Relaxed structures: CoPt5

Films of CoPt5 with (10-10) faces were cut to different thicknesses. Each has the bulk's composition, and bare surfaces. Indices refer to the conventional cell of the ordered crystal (P-62m). On the hexagonal axes of the simpler crystal in which Co and Pt aren't told apart, (10-10) is of the type {11-20}. The in-plane lattice was held at the bulk's, and all atoms relaxed.

The (10-10) surface of CoPt5 (P-62m), 4.1 Å film, spin-polarized, relaxed in r2SCAN:
6
Lattice="4.7565 0 0 0 4.5492 0 0 0 15.7277" pbc="T T F"
Pt 4.635 0 6.588
Pt 3.277 2.275 6.578
Co 2.257 0 7.864
Pt 0.946 2.275 7.864
Pt 4.635 0 9.139
Pt 3.277 2.275 9.15

The (10-10) surface of CoPt5 (P-62m), 4.1 Å film, spin-polarized, relaxed in PBEsol:
6
Lattice="4.7245 0 0 0 4.5093 0 0 0 15.7277" pbc="T T F"
Pt 4.617 0 6.595
Pt 3.241 2.255 6.581
Co 2.246 0 7.864
Pt 0.936 2.255 7.864
Pt 4.617 0 9.133
Pt 3.241 2.255 9.147

The (10-10) surface of CoPt5 (P-62m), 8.2 Å film, spin-polarized, relaxed in r2SCAN:
12
Lattice="4.7565 0 0 0 4.5492 0 0 0 19.8192" pbc="T T F"
Pt 4.629 0 6.618
Pt 3.267 2.275 6.597
Pt 0.902 2.275 7.739
Co 2.306 0 7.896
Pt 4.734 0 9.227
Pt 3.188 2.275 9.244
Pt 2.355 0 10.592
Pt 0.81 2.275 10.575
Co 4.684 0 11.923
Pt 3.28 2.275 12.08
Pt 2.251 0 13.201
Pt 0.889 2.275 13.222

The (10-10) surface of CoPt5 (P-62m), 8.2 Å film, spin-polarized, relaxed in PBEsol:
12
Lattice="4.7245 0 0 0 4.5093 0 0 0 19.8192" pbc="T T F"
Pt 4.573 0 6.634
Pt 3.234 2.255 6.608
Pt 0.889 2.255 7.763
Co 2.292 0 7.904
Pt 0.018 0 9.243
Pt 3.167 2.255 9.242
Pt 2.38 0 10.576
Pt 0.805 2.255 10.577
Co 4.654 0 11.915
Pt 3.251 2.255 12.056
Pt 2.211 0 13.185
Pt 0.872 2.255 13.211

The (10-10) surface of CoPt5 (P-62m), 12.3 Å film, spin-polarized, relaxed in r2SCAN:
18
Lattice="4.7565 0 0 0 4.5492 0 0 0 23.9107" pbc="T T F"
Pt 3.25 2.275 6.536
Pt 4.56 0 6.639
Pt 0.88 2.275 7.686
Co 2.286 0 7.877
Pt 3.186 2.275 9.2
Pt 0.024 0 9.256
Pt 2.4 0 10.605
Pt 0.828 2.275 10.584
Co 4.747 0 11.955
Pt 3.233 2.275 11.955
Pt 2.4 0 13.306
Pt 0.828 2.275 13.326
Pt 0.024 0 14.655
Pt 3.186 2.275 14.71
Co 2.286 0 16.033
Pt 0.88 2.275 16.225
Pt 4.56 0 17.272
Pt 3.25 2.275 17.375

The (10-10) surface of CoPt5 (P-62m), 12.3 Å film, spin-polarized, relaxed in PBEsol:
18
Lattice="4.7245 0 0 0 4.5093 0 0 0 23.9107" pbc="T T F"
Pt 3.22 2.255 6.605
Pt 4.553 0 6.657
Pt 0.876 2.255 7.754
Co 2.284 0 7.897
Pt 3.157 2.255 9.237
Pt 0.025 0 9.27
Pt 2.374 0 10.604
Pt 0.804 2.255 10.604
Co 0.006 0 11.955
Pt 3.2 2.255 11.955
Pt 2.374 0 13.306
Pt 0.804 2.255 13.307
Pt 0.025 0 14.64
Pt 3.157 2.255 14.674
Co 2.284 0 16.014
Pt 0.876 2.255 16.157
Pt 4.553 0 17.254
Pt 3.22 2.255 17.305

The (10-10) surface of CoPt5 (P-62m), 16.4 Å film, spin-polarized, relaxed in r2SCAN:
24
Lattice="4.7565 0 0 0 4.5492 0 0 0 28.0022" pbc="T T F"
Pt 3.216 2.275 6.545
Pt 4.501 0 6.602
Pt 0.854 2.275 7.705
Co 2.279 0 7.835
Pt 0.046 0 9.238
Pt 3.188 2.275 9.204
Pt 2.396 0 10.575
Pt 0.827 2.275 10.574
Co 0.011 0 11.918
Pt 3.226 2.275 11.937
Pt 2.421 0 13.332
Pt 0.819 2.275 13.301
Pt 0.043 0 14.67
Pt 3.197 2.275 14.701
Co 2.389 0 16.084
Pt 0.848 2.275 16.065
Pt 0.017 0 17.427
Pt 3.205 2.275 17.428
Pt 2.424 0 18.764
Pt 0.81 2.275 18.799
Co 4.657 0 20.167
Pt 3.232 2.275 20.297
Pt 2.123 0 21.4
Pt 0.838 2.275 21.458

The (10-10) surface of CoPt5 (P-62m), 16.4 Å film, spin-polarized, relaxed in PBEsol:
24
Lattice="4.7245 0 0 0 4.5093 0 0 0 28.0022" pbc="T T F"
Pt 3.215 2.255 6.607
Pt 4.546 0 6.663
Pt 0.871 2.255 7.746
Co 2.279 0 7.905
Pt 3.15 2.255 9.234
Pt 0.02 0 9.275
Pt 2.368 0 10.609
Pt 0.798 2.255 10.607
Co 0.011 0 11.945
Pt 3.191 2.255 11.953
Pt 2.379 0 13.32
Pt 0.794 2.255 13.309
Pt 0.017 0 14.682
Pt 3.156 2.255 14.694
Pt 0.829 2.255 16.049
Co 2.373 0 16.057
Pt 0.006 0 17.393
Pt 3.16 2.255 17.396
Pt 2.382 0 18.727
Pt 0.788 2.255 18.768
Co 4.642 0 20.098
Pt 3.233 2.255 20.256
Pt 2.184 0 21.339
Pt 0.853 2.255 21.395
